Relaxed structures: Mg2Cd2HgTe5

In Mg2Cd2HgTe5, one Te atom in 15 (next to 2 Hg and 2 Mg) was replaced by P or I. All runs used one cell of 30 atoms, in which the atoms and the lattice relaxed.

Mg2Cd2HgTe5 (Cm), relaxed in r2SCAN:
{"group": "Cm", "cell": {"a": 7.974, "b": 23.093, "c": 4.624, "beta": 125.44}, "sites": [["Cd", "4b", 0.0003, 0.1998, 0.0004], ["Hg", "2a", 0.5, 0.5, 0.0001], ["Mg", "4b", 0.4991, 0.0997, 0.999], ["Te", "2a", 0.2439, 0.5, 0.2439], ["Te", "4b", 0.2468, 0.3013, 0.2468], ["Te", "4b", 0.2569, 0.1002, 0.2568]]}

Mg2Cd2HgTe5 (Cm), relaxed in PBEsol:
{"group": "Cm", "cell": {"a": 7.912, "b": 22.913, "c": 4.588, "beta": 125.43}, "sites": [["Cd", "4b", 0.0004, 0.1999, 0.0004], ["Hg", "2a", 0.4996, 0.5, 0], ["Mg", "4b", 0.4992, 0.1, 0.999], ["Te", "2a", 0.2455, 0.5, 0.2458], ["Te", "4b", 0.2485, 0.3007, 0.2485], ["Te", "4b", 0.2544, 0.1002, 0.2543]]}

Mg2Cd2HgTe5 (Cm), relaxed in HSE06:
{"group": "Cm", "cell": {"a": 7.977, "b": 23.086, "c": 4.622, "beta": 125.41}, "sites": [["Cd", "4b", 0.4999, 0.3003, 0.9999], ["Hg", "2a", 0.4999, 0.5, 0.0001], ["Mg", "4b", 0.0007, 0.4005, 0.0006], ["Te", "2a", 0.2546, 0, 0.7547], ["Te", "4b", 0.2436, 0.4, 0.7435], ["Te", "4b", 0.2536, 0.1987, 0.7536]]}

P substituting for Te (next to 2 Hg and 2 Mg) in Mg2Cd2HgTe5 (Cm), 1 in 15, relaxed in r2SCAN:
30
Lattice="-4.6023 0 -6.4708 -9.1579 0 6.4373 -2.3012 11.4505 -3.2354" pbc="T T T"
Te -6.886 9.237 -8.064
Mg -9.194 9.188 -6.495
Cd -4.611 4.547 -6.423
Mg -4.631 9.324 -6.374
Te -9.175 6.905 -4.874
Te -4.59 6.929 -4.876
Te -4.585 2.213 -4.828
Mg -6.893 2.262 -3.26
Cd -11.48 6.882 -3.226
Cd -6.878 6.902 -3.205
Cd -2.31 6.903 -3.187
Mg -2.33 2.126 -3.139
P -2.289 0 -1.789
Te -11.466 4.532 -1.654
Te -11.521 0 -1.599
Te -6.831 0 -1.62
Te -6.874 4.546 -1.639
Te -2.289 4.521 -1.641
Te -11.485 9.165 -1.556
Te -6.871 9.241 -1.628
Hg -4.231 0 -0.269
Hg -0.403 0 -0.211
Hg -9.167 0 -0.009
Cd -4.577 4.548 0.03
Cd -9.179 4.568 0.009
Mg -9.155 9.217 -0.021
Te -4.57 2.21 1.607
Te -9.165 6.919 1.581
Te -9.184 2.286 1.68
Mg -6.854 2.234 3.215

P substituting for Te (next to 2 Hg and 2 Mg) in Mg2Cd2HgTe5 (Cm), 1 in 15, relaxed in PBEsol:
30
Lattice="-4.5638 0 -6.4234 -9.0725 0 6.384 -2.2819 11.3647 -3.2117" pbc="T T T"
Te -6.824 9.171 -8.026
Mg -9.115 9.114 -6.455
Cd -4.573 4.514 -6.377
Mg -4.599 9.253 -6.316
Te -4.542 2.194 -4.814
Te -9.092 6.842 -4.833
Te -4.549 6.861 -4.835
Mg -6.834 2.251 -3.243
Cd -11.378 6.828 -3.208
Cd -6.816 6.846 -3.183
Cd -2.292 6.851 -3.165
Mg -2.317 2.112 -3.104
P -2.265 0 -1.757
Te -11.416 0 -1.576
Te -6.773 0 -1.604
Te -11.363 4.51 -1.64
Te -6.81 4.523 -1.621
Te -2.267 4.504 -1.623
Te -11.388 9.09 -1.56
Te -6.811 9.175 -1.642
Hg -4.218 0 -0.271
Hg -0.371 0 -0.208
Hg -9.081 0 0
Cd -9.096 4.537 0.003
Cd -4.534 4.519 0.029
Mg -9.073 9.145 -0.024
Te -4.529 2.189 1.569
Te -9.081 6.854 1.572
Te -9.106 2.275 1.651
Mg -6.791 2.22 3.188

I substituting for Te (next to 2 Hg and 2 Mg) in Mg2Cd2HgTe5 (Cm), 1 in 15, relaxed in r2SCAN:
30
Lattice="-4.6606 0 -6.5535 -9.3263 0 6.5572 -2.3303 11.5765 -3.2767" pbc="T T T"
Te -7.006 9.153 -8.124
Mg -9.286 9.232 -6.53
Te -9.331 6.959 -4.914
Te -4.64 7.016 -4.926
Te -4.676 2.424 -4.847
Mg -6.956 2.344 -3.253
Cd -11.656 6.946 -3.263
Cd -6.985 6.92 -3.317
I -2.463 0 -1.832
Te -6.987 0 -1.711
Te -11.65 4.611 -1.637
Te -7 4.617 -1.637
Te -2.309 4.56 -1.649
Te -6.962 9.173 -1.556
Te -11.631 9.27 -1.611
Hg -9.339 0 -0.072
Mg -13.979 9.196 -0.106
Cd -9.326 4.63 0.013
Cd -13.976 4.686 -0.001
Cd -4.655 4.656 -0.04
Mg -9.315 9.228 -0.009
Hg -13.783 0 0.112
Hg -5.044 0 0.314
Te -9.32 6.965 1.64
Te -9.3 2.307 1.666
Te -4.632 2.403 1.721
Mg -11.648 2.38 3.17
Mg -6.985 2.349 3.268
Cd -11.645 6.891 3.276
Te -6.941 0 4.785

I substituting for Te (next to 2 Hg and 2 Mg) in Mg2Cd2HgTe5 (Cm), 1 in 15, relaxed in PBEsol:
30
Lattice="-4.6376 0 -6.4966 -9.2578 0 6.4842 -2.3188 11.4737 -3.2483" pbc="T T T"
Te -6.973 9.105 -8.077
Mg -9.26 9.156 -6.484
Te -9.274 6.893 -4.873
Te -4.626 6.929 -4.87
Te -4.654 2.369 -4.829
Cd -11.585 6.886 -3.254
Cd -6.959 6.858 -3.283
Mg -6.941 2.318 -3.235
Te -6.957 0 -1.692
I -2.369 0 -1.739
Te -2.307 4.545 -1.622
Te -11.575 4.585 -1.628
Te -6.956 4.58 -1.625
Te -6.928 9.096 -1.566
Te -11.566 9.187 -1.62
Hg -9.274 0 -0.073
Mg -13.889 9.11 -0.107
Cd -13.885 4.637 -0.027
Cd -9.266 4.588 -0.006
Cd -4.64 4.616 -0.034
Mg -9.263 9.138 -0.026
Hg -13.653 0 0.11
Hg -4.929 0 0.228
Te -9.247 2.287 1.629
Te -9.256 6.889 1.62
Te -4.609 2.377 1.682
Mg -11.571 2.363 3.142
Mg -6.944 2.336 3.223
Cd -11.567 6.837 3.221
Te -6.905 0 4.755

I substituting for Te (next to 2 Hg and 2 Mg) in Mg2Cd2HgTe5 (Cm), 1 in 15, relaxed in HSE06:
30
Lattice="-4.649 0 -6.5599 -9.3217 0 6.5768 -2.3245 11.5961 -3.2799" pbc="T T T"
Te -6.998 9.186 -8.14
Mg -9.285 9.255 -6.53
Te -4.674 2.41 -4.86
Te -9.314 6.977 -4.92
Te -4.637 7.024 -4.929
Mg -6.961 2.341 -3.251
Cd -6.977 6.935 -3.305
Cd -11.636 6.958 -3.265
I -2.404 0 -1.834
Te -6.989 0 -1.7
Te -11.64 4.62 -1.635
Te -6.989 4.619 -1.64
Te -2.313 4.572 -1.649
Te -6.966 9.197 -1.557
Te -11.625 9.284 -1.61
Mg -13.964 9.204 -0.09
Hg -9.322 0 -0.046
Cd -9.311 4.638 0.015
Cd -13.958 4.69 0.012
Cd -4.653 4.661 -0.025
Mg -9.312 9.244 0.003
Hg -13.708 0 0.163
Hg -5.012 0 0.294
Te -9.315 6.976 1.645
Te -9.3 2.312 1.67
Te -4.641 2.399 1.723
Mg -11.64 2.393 3.19
Mg -6.988 2.352 3.283
Cd -11.633 6.906 3.292
Te -6.941 0 4.812
